Relaxed structures: BeCu4S5

Biaxial strain was applied to BeCu4S5 in the (11-20) plane. Positive strain is tensile. Indices refer to the conventional cell of the ordered crystal (R3m). On the cubic axes of the simpler crystal in which Be and Cu aren't told apart, (11-20) is of the type {110}. The atoms and the rest of the lattice relaxed, so that the only stress is the imposed one.

BeCu4S5 (R3m), -1% biaxial strain in the (11-20) plane, relaxed in r2SCAN (VASP):
{"group": "Cm", "cell": {"a": 6.132, "b": 3.616, "c": 15.037, "beta": 97.81}, "sites": [["Be", "2a", 0.1997, 0, 0.5998], ["Cu", "2a", 0.0965, 0.5, 0.7936], ["Cu", "2a", 0.2994, 0.5, 0.4049], ["Cu", "2a", 0.3985, 0, 0.2009], ["Cu", "2a", 0.4981, 0.5, 0.9972], ["S", "2a", 0.0478, 0.5, 0.6408], ["S", "2a", 0.1535, 0, 0.4584], ["S", "2a", 0.2529, 0.5, 0.2543], ["S", "2a", 0.3527, 0, 0.0514], ["S", "2a", 0.4511, 0.5, 0.8485]]}

BeCu4S5 (R3m), -1% biaxial strain in the (11-20) plane, relaxed in PBEsol (VASP):
{"group": "Cm", "cell": {"a": 6.086, "b": 3.592, "c": 14.943, "beta": 97.8}, "sites": [["Be", "2a", 0.1995, 0, 0.6001], ["Cu", "2a", 0.096, 0.5, 0.7929], ["Cu", "2a", 0.2996, 0.5, 0.405], ["Cu", "2a", 0.3985, 0, 0.2009], ["Cu", "2a", 0.4976, 0.5, 0.997], ["S", "2a", 0.0479, 0.5, 0.6405], ["S", "2a", 0.154, 0, 0.4587], ["S", "2a", 0.2533, 0.5, 0.2548], ["S", "2a", 0.3526, 0, 0.0516], ["S", "2a", 0.451, 0.5, 0.8484]]}

BeCu4S5 (R3m), -0.5% biaxial strain in the (11-20) plane, relaxed in r2SCAN (VASP):
{"group": "Cm", "cell": {"a": 6.163, "b": 3.595, "c": 15.113, "beta": 97.81}, "sites": [["Be", "2a", 0.1997, 0, 0.5997], ["Cu", "2a", 0.0974, 0.5, 0.7933], ["Cu", "2a", 0.3002, 0.5, 0.4048], ["Cu", "2a", 0.3995, 0, 0.2007], ["Cu", "2a", 0.4985, 0.5, 0.997], ["S", "2a", 0.0473, 0.5, 0.6409], ["S", "2a", 0.1529, 0, 0.4586], ["S", "2a", 0.2524, 0.5, 0.2546], ["S", "2a", 0.3516, 0, 0.0516], ["S", "2a", 0.4505, 0.5, 0.8487]]}

BeCu4S5 (R3m), -0.5% biaxial strain in the (11-20) plane, relaxed in PBEsol (VASP):
{"group": "Cm", "cell": {"a": 6.117, "b": 3.57, "c": 15.018, "beta": 97.8}, "sites": [["Be", "2a", 0.1997, 0, 0.5999], ["Cu", "2a", 0.0965, 0.5, 0.7926], ["Cu", "2a", 0.3007, 0.5, 0.4049], ["Cu", "2a", 0.3995, 0, 0.2007], ["Cu", "2a", 0.4982, 0.5, 0.9968], ["S", "2a", 0.0474, 0.5, 0.6407], ["S", "2a", 0.1536, 0, 0.4589], ["S", "2a", 0.2526, 0.5, 0.255], ["S", "2a", 0.3516, 0, 0.0519], ["S", "2a", 0.4501, 0.5, 0.8486]]}

BeCu4S5 (R3m), +0.5% biaxial strain in the (11-20) plane, relaxed in r2SCAN (VASP):
{"group": "Cm", "cell": {"a": 6.225, "b": 3.557, "c": 15.265, "beta": 97.81}, "sites": [["Be", "2a", 0.3002, 0.5, 0.4006], ["Cu", "2a", 0.0005, 0, 0.0035], ["Cu", "2a", 0.0991, 0.5, 0.7995], ["Cu", "2a", 0.1973, 0, 0.5954], ["Cu", "2a", 0.4019, 0, 0.2073], ["S", "2a", 0.0511, 0, 0.151], ["S", "2a", 0.1502, 0.5, 0.9479], ["S", "2a", 0.249, 0, 0.7449], ["S", "2a", 0.3473, 0.5, 0.5411], ["S", "2a", 0.4535, 0, 0.359]]}

BeCu4S5 (R3m), +0.5% biaxial strain in the (11-20) plane, relaxed in PBEsol (VASP):
{"group": "Cm", "cell": {"a": 6.179, "b": 3.529, "c": 15.169, "beta": 97.8}, "sites": [["Be", "2a", 0.2998, 0.5, 0.4004], ["Cu", "2a", 0.0007, 0, 0.0037], ["Cu", "2a", 0.0991, 0.5, 0.7996], ["Cu", "2a", 0.1973, 0, 0.5954], ["Cu", "2a", 0.4021, 0, 0.208], ["S", "2a", 0.0512, 0, 0.151], ["S", "2a", 0.1503, 0.5, 0.9476], ["S", "2a", 0.249, 0, 0.7444], ["S", "2a", 0.3473, 0.5, 0.5407], ["S", "2a", 0.4534, 0, 0.3591]]}

BeCu4S5 (R3m), +1% biaxial strain in the (11-20) plane, relaxed in r2SCAN (VASP):
{"group": "Cm", "cell": {"a": 6.256, "b": 3.539, "c": 15.341, "beta": 97.81}, "sites": [["Be", "2a", 0.1997, 0, 0.5993], ["Cu", "2a", 0.0004, 0, 0.9964], ["Cu", "2a", 0.0984, 0.5, 0.7925], ["Cu", "2a", 0.3038, 0.5, 0.4045], ["Cu", "2a", 0.4013, 0, 0.2003], ["S", "2a", 0.0461, 0.5, 0.6411], ["S", "2a", 0.1525, 0, 0.4591], ["S", "2a", 0.2501, 0.5, 0.2553], ["S", "2a", 0.3493, 0, 0.0523], ["S", "2a", 0.4481, 0.5, 0.8492]]}

BeCu4S5 (R3m), +1% biaxial strain in the (11-20) plane, relaxed in PBEsol (VASP):
{"group": "Cm", "cell": {"a": 6.209, "b": 3.508, "c": 15.245, "beta": 97.8}, "sites": [["Be", "2a", 0.2003, 0, 0.5995], ["Cu", "2a", 0.0986, 0.5, 0.7917], ["Cu", "2a", 0.3035, 0.5, 0.4045], ["Cu", "2a", 0.4016, 0, 0.2002], ["Cu", "2a", 0.5, 0.5, 0.996], ["S", "2a", 0.0462, 0.5, 0.641], ["S", "2a", 0.1522, 0, 0.4595], ["S", "2a", 0.2503, 0.5, 0.2558], ["S", "2a", 0.349, 0, 0.0526], ["S", "2a", 0.4482, 0.5, 0.8491]]}

BeCu4S5 (R3m), +1% biaxial strain in the (11-20) plane, other dimensions held, relaxed in r2SCAN (VASP):
{"group": "Cm", "cell": {"a": 6.256, "b": 3.576, "c": 15.341, "beta": 97.81}, "sites": [["Be", "2a", 0.3004, 0.5, 0.4007], ["Cu", "2a", 0.0002, 0, 0.0033], ["Cu", "2a", 0.0992, 0.5, 0.7995], ["Cu", "2a", 0.1973, 0, 0.5953], ["Cu", "2a", 0.4019, 0, 0.207], ["S", "2a", 0.0511, 0, 0.1509], ["S", "2a", 0.1499, 0.5, 0.948], ["S", "2a", 0.2491, 0, 0.745], ["S", "2a", 0.3474, 0.5, 0.5413], ["S", "2a", 0.4535, 0, 0.359]]}

BeCu4S5 (R3m), +1% biaxial strain in the (11-20) plane, other dimensions held, relaxed in PBEsol (VASP):
{"group": "Cm", "cell": {"a": 6.209, "b": 3.55, "c": 15.245, "beta": 97.8}, "sites": [["Be", "2a", 0.2999, 0.5, 0.4005], ["Cu", "2a", 0.0006, 0, 0.0036], ["Cu", "2a", 0.0992, 0.5, 0.7995], ["Cu", "2a", 0.1975, 0, 0.5954], ["Cu", "2a", 0.4019, 0, 0.2077], ["S", "2a", 0.051, 0, 0.151], ["S", "2a", 0.1501, 0.5, 0.9477], ["S", "2a", 0.2491, 0, 0.7446], ["S", "2a", 0.3474, 0.5, 0.541], ["S", "2a", 0.4533, 0, 0.359]]}
